Relaxed structures: BeZnTe2

In BeZnTe2, one Zn atom in 8 was replaced by B or Ga. All runs used one cell of 32 atoms, in which the atoms and the lattice relaxed.

BeZnTe2 (I-42d), relaxed in r2SCAN+D4:
{"group": "I-42d", "cell": {"a": 5.878, "c": 11.629}, "sites": [["Be", "4b", 0, 0, 0.5], ["Te", "8d", 0.2238, 0.25, 0.625], ["Zn", "4a", 0, 0, 0]]}

B substituting for Zn in BeZnTe2 (I-42d), 1 in 8, spin-polarized, relaxed in r2SCAN:
{"group": "I-4", "cell": {"a": 8.309, "c": 23.127}, "sites": [["B", "2c", 0, 0.5, 0.25], ["Be", "4e", 0, 0, 0.249], ["Be", "4f", 0, 0.5, 0.5029], ["Be", "8g", 0.2451, 0.2546, 0.3731], ["Te", "8g", 0.0118, 0.2514, 0.3065], ["Te", "8g", 0.0129, 0.7345, 0.0617], ["Te", "8g", 0.0133, 0.7414, 0.5652], ["Te", "8g", 0.0135, 0.2367, 0.8129], ["Zn", "2a", 0, 0, 0], ["Zn", "2b", 0, 0, 0.5], ["Zn", "2d", 0, 0.5, 0.75], ["Zn", "8g", 0.2459, 0.7464, 0.3732]]}

B substituting for Zn in BeZnTe2 (I-42d), 1 in 8, spin-polarized, relaxed in PBEsol:
{"group": "I-4", "cell": {"a": 8.238, "c": 22.875}, "sites": [["B", "2c", 0, 0.5, 0.25], ["Be", "4e", 0, 0, 0.2491], ["Be", "4f", 0, 0.5, 0.5036], ["Be", "8g", 0.2441, 0.2554, 0.3729], ["Te", "8g", 0.0122, 0.2531, 0.3059], ["Te", "8g", 0.0134, 0.7336, 0.0614], ["Te", "8g", 0.0138, 0.7416, 0.5657], ["Te", "8g", 0.0142, 0.2359, 0.8129], ["Zn", "2a", 0, 0, 0], ["Zn", "2b", 0, 0, 0.5], ["Zn", "2d", 0, 0.5, 0.75], ["Zn", "8g", 0.2456, 0.7458, 0.373]]}

B substituting for Zn in BeZnTe2 (I-42d), 1 in 8, spin-polarized, relaxed in r2SCAN+D4:
{"group": "I-4", "cell": {"a": 8.274, "c": 23.017}, "sites": [["B", "2c", 0, 0.5, 0.25], ["Be", "4e", 0, 0, 0.249], ["Be", "4f", 0, 0.5, 0.503], ["Be", "8g", 0.2449, 0.2547, 0.3731], ["Te", "8g", 0.012, 0.2515, 0.3064], ["Te", "8g", 0.013, 0.7344, 0.0616], ["Te", "8g", 0.0133, 0.7414, 0.5653], ["Te", "8g", 0.0136, 0.2365, 0.8129], ["Zn", "2a", 0, 0, 0], ["Zn", "2b", 0, 0, 0.5], ["Zn", "2d", 0, 0.5, 0.75], ["Zn", "8g", 0.2458, 0.7463, 0.3732]]}

Ga substituting for Zn in BeZnTe2 (I-42d), 1 in 8, spin-polarized, relaxed in r2SCAN:
{"group": "I-4", "cell": {"a": 8.389, "c": 23.372}, "sites": [["Be", "4e", 0, 0, 0.2496], ["Be", "4f", 0, 0.5, 0.0015], ["Be", "8g", 0.2472, 0.7482, 0.6243], ["Ga", "2c", 0, 0.5, 0.25], ["Te", "8g", 0.0125, 0.7349, 0.5612], ["Te", "8g", 0.013, 0.225, 0.3151], ["Te", "8g", 0.0133, 0.2375, 0.8125], ["Te", "8g", 0.0134, 0.7378, 0.0632], ["Zn", "2a", 0, 0, 0], ["Zn", "2b", 0, 0, 0.5], ["Zn", "2d", 0, 0.5, 0.75], ["Zn", "8g", 0.2476, 0.7486, 0.8756]]}

Ga substituting for Zn in BeZnTe2 (I-42d), 1 in 8, spin-polarized, relaxed in PBEsol:
{"group": "I-4", "cell": {"a": 8.316, "c": 23.16}, "sites": [["Be", "4e", 0, 0, 0.2493], ["Be", "4f", 0, 0.5, 0.0016], ["Be", "8g", 0.2471, 0.7483, 0.6243], ["Ga", "2c", 0, 0.5, 0.25], ["Te", "8g", 0.0129, 0.7344, 0.5612], ["Te", "8g", 0.0135, 0.2241, 0.3151], ["Te", "8g", 0.014, 0.2371, 0.8125], ["Te", "8g", 0.014, 0.7373, 0.0632], ["Zn", "2a", 0, 0, 0], ["Zn", "2b", 0, 0, 0.5], ["Zn", "2d", 0, 0.5, 0.75], ["Zn", "8g", 0.2476, 0.7487, 0.8756]]}

Ga substituting for Zn in BeZnTe2 (I-42d), 1 in 8, spin-polarized, relaxed in r2SCAN+D4:
{"group": "I-4", "cell": {"a": 8.354, "c": 23.26}, "sites": [["Be", "4e", 0, 0, 0.2495], ["Be", "4f", 0, 0.5, 0.0015], ["Be", "8g", 0.2472, 0.7483, 0.6243], ["Ga", "2c", 0, 0.5, 0.25], ["Te", "8g", 0.0125, 0.7348, 0.5613], ["Te", "8g", 0.0131, 0.225, 0.315], ["Te", "8g", 0.0135, 0.2374, 0.8125], ["Te", "8g", 0.0135, 0.7377, 0.0632], ["Zn", "2a", 0, 0, 0], ["Zn", "2b", 0, 0, 0.5], ["Zn", "2d", 0, 0.5, 0.75], ["Zn", "8g", 0.2477, 0.7487, 0.8756]]}
